Relaxed structures: Ru6Rh7Co

Biaxial strain was applied to Ru6Rh7Co in the (0001) plane. Positive strain is tensile. The atoms and the rest of the lattice relaxed, so that the only stress is the imposed one.

Ru6Rh7Co (P3m1), -2% biaxial strain in the (0001) plane, spin-polarized, relaxed in PBE (VASP):
{"group": "P3m1", "cell": {"a": 2.66, "c": 30.504}, "sites": [["Co", "1a", 0, 0, 0.5346], ["Rh", "1a", 0, 0, 0.1081], ["Rh", "1c", "2/3", "1/3", 0.0341], ["Rh", "1c", "2/3", "1/3", 0.1819], ["Rh", "1c", "2/3", "1/3", 0.325], ["Rh", "1c", "2/3", "1/3", 0.6033], ["Rh", "1c", "2/3", "1/3", 0.7469], ["Rh", "1c", "2/3", "1/3", 0.8909], ["Ru", "1a", 0, 0, 0.253], ["Ru", "1a", 0, 0, 0.3978], ["Ru", "1a", 0, 0, 0.6748], ["Ru", "1a", 0, 0, 0.819], ["Ru", "1a", 0, 0, 0.9631], ["Ru", "1c", "2/3", "1/3", 0.4675]]}

Ru6Rh7Co (P3m1), -1% biaxial strain in the (0001) plane, spin-polarized, relaxed in PBE (VASP):
{"group": "P3m1", "cell": {"a": 2.688, "c": 30.311}, "sites": [["Co", "1a", 0, 0, 0.5346], ["Rh", "1a", 0, 0, 0.1081], ["Rh", "1c", "2/3", "1/3", 0.0341], ["Rh", "1c", "2/3", "1/3", 0.182], ["Rh", "1c", "2/3", "1/3", 0.3249], ["Rh", "1c", "2/3", "1/3", 0.6033], ["Rh", "1c", "2/3", "1/3", 0.7469], ["Rh", "1c", "2/3", "1/3", 0.8909], ["Ru", "1a", 0, 0, 0.2529], ["Ru", "1a", 0, 0, 0.3978], ["Ru", "1a", 0, 0, 0.6748], ["Ru", "1a", 0, 0, 0.819], ["Ru", "1a", 0, 0, 0.9632], ["Ru", "1c", "2/3", "1/3", 0.4675]]}

Ru6Rh7Co (P3m1), +1% biaxial strain in the (0001) plane, spin-polarized, relaxed in PBE (VASP):
{"group": "P3m1", "cell": {"a": 2.742, "c": 29.938}, "sites": [["Co", "1a", 0, 0, 0.5347], ["Rh", "1a", 0, 0, 0.108], ["Rh", "1c", "2/3", "1/3", 0.034], ["Rh", "1c", "2/3", "1/3", 0.182], ["Rh", "1c", "2/3", "1/3", 0.3249], ["Rh", "1c", "2/3", "1/3", 0.6033], ["Rh", "1c", "2/3", "1/3", 0.7469], ["Rh", "1c", "2/3", "1/3", 0.891], ["Ru", "1a", 0, 0, 0.2529], ["Ru", "1a", 0, 0, 0.3978], ["Ru", "1a", 0, 0, 0.6749], ["Ru", "1a", 0, 0, 0.819], ["Ru", "1a", 0, 0, 0.9632], ["Ru", "1c", "2/3", "1/3", 0.4675]]}

Ru6Rh7Co (P3m1), +2% biaxial strain in the (0001) plane, spin-polarized, relaxed in PBE (VASP):
{"group": "P3m1", "cell": {"a": 2.769, "c": 29.744}, "sites": [["Co", "1a", 0, 0, 0.5347], ["Rh", "1a", 0, 0, 0.108], ["Rh", "1c", "2/3", "1/3", 0.034], ["Rh", "1c", "2/3", "1/3", 0.182], ["Rh", "1c", "2/3", "1/3", 0.3248], ["Rh", "1c", "2/3", "1/3", 0.6033], ["Rh", "1c", "2/3", "1/3", 0.7469], ["Rh", "1c", "2/3", "1/3", 0.891], ["Ru", "1a", 0, 0, 0.2528], ["Ru", "1a", 0, 0, 0.3978], ["Ru", "1a", 0, 0, 0.675], ["Ru", "1a", 0, 0, 0.819], ["Ru", "1a", 0, 0, 0.9632], ["Ru", "1c", "2/3", "1/3", 0.4675]]}

Ru6Rh7Co (P3m1), +2% biaxial strain in the (0001) plane, other dimensions held, spin-polarized, relaxed in PBE (VASP):
{"group": "P3m1", "cell": {"a": 2.769, "c": 30.126}, "sites": [["Co", "1a", 0, 0, 0.5346], ["Rh", "1a", 0, 0, 0.108], ["Rh", "1c", "2/3", "1/3", 0.0338], ["Rh", "1c", "2/3", "1/3", 0.1821], ["Rh", "1c", "2/3", "1/3", 0.3248], ["Rh", "1c", "2/3", "1/3", 0.6036], ["Rh", "1c", "2/3", "1/3", 0.747], ["Rh", "1c", "2/3", "1/3", 0.891], ["Ru", "1a", 0, 0, 0.2528], ["Ru", "1a", 0, 0, 0.3977], ["Ru", "1a", 0, 0, 0.6752], ["Ru", "1a", 0, 0, 0.8191], ["Ru", "1a", 0, 0, 0.9631], ["Ru", "1c", "2/3", "1/3", 0.4671]]}
